Crystal record: V2MoGe6 (C222)

The starting structure is a calculated one from the Alexandria database (agm005824578).

r2SCAN: meta-GGA DFT (our DFT code), gave the structure
HSE06: hybrid DFT (our DFT code), relaxed for itself
PBEsol: plane-wave DFT (our DFT code), relaxed for itself
PET-OMAD-S: machine-learned potential, relaxed for itself

Computing times, on virtual CPUs of a shared AMD EPYC server
Method | k-points | One run
r2SCAN (our DFT code) | 8×8×5 | 94 s on 1 CPU
PBEsol (our DFT code) | 8×8×5 | 66 s on 1 CPU
r2SCAN+D3(BJ) (our DFT code) | 8×8×5 | 3.5 min on 2 CPUs
HSE06 (our DFT code) | 8×8×5 | 3.5 min on 8 CPUs
PET-OMAD-S | n/a | under 1 s on 1 CPU
One run is the wall time to compute the 9-atom cell from scratch, at fixed geometry with those k-points, plus any analysis of its bands, orbitals and charges, which differs between methods.

HSE06 tends to make a metal's bands too wide and its moments too large, so a GGA is often nearer to measurement. The density of states is a broadened average over interpolated bands, and can be 20% or more from the value at the Fermi level itself.

data_V2MoGe6
_symmetry_space_group_name_H-M 'C222'
_symmetry_Int_Tables_number 21
_cell_length_a 4.805
_cell_length_b 8.323
_cell_length_c 6.593
_cell_angle_alpha 90
_cell_angle_beta 90
_cell_angle_gamma 90
loop_
_atom_site_label
_atom_site_fract_x
_atom_site_fract_y
_atom_site_fract_z
V1 0.25 0.25 0.6662
Ge1 0 0.3327 0
Ge2 0.2538 0.0837 0.3364
Mo1 0 0 0

Property | r2SCAN | HSE06 | PBEsol | PET-OMAD-S
Formation energy (eV/atom) | −0.105 | −0.165 | −0.247 | −0.255
Volume per atom (Å³) | 14.65 | 14.42 | 14.45 | 14.42
Bulk modulus (GPa) | 157 | n/a | 160 | 152
Density of states at E_F (states/eV per atom) | 0.48 | 0.26 | 0.53 | n/a
Shear modulus (GPa) | 118 | n/a | 117 | 106
Debye temperature from elasticity (K) | 517 | n/a | 514 | 490
Highest phonon at Γ (cm⁻¹) | n/a | 294 | 285 | 282

It has no band gap in r2SCAN, and the states at the Fermi level are mainly V d. It has none in HSE06 either. VdW-DF2 in the program VASP disagrees on the formation energy, giving 0.198 eV/atom.

At 0 K, PBEsol finds no imaginary vibration at the zone centre.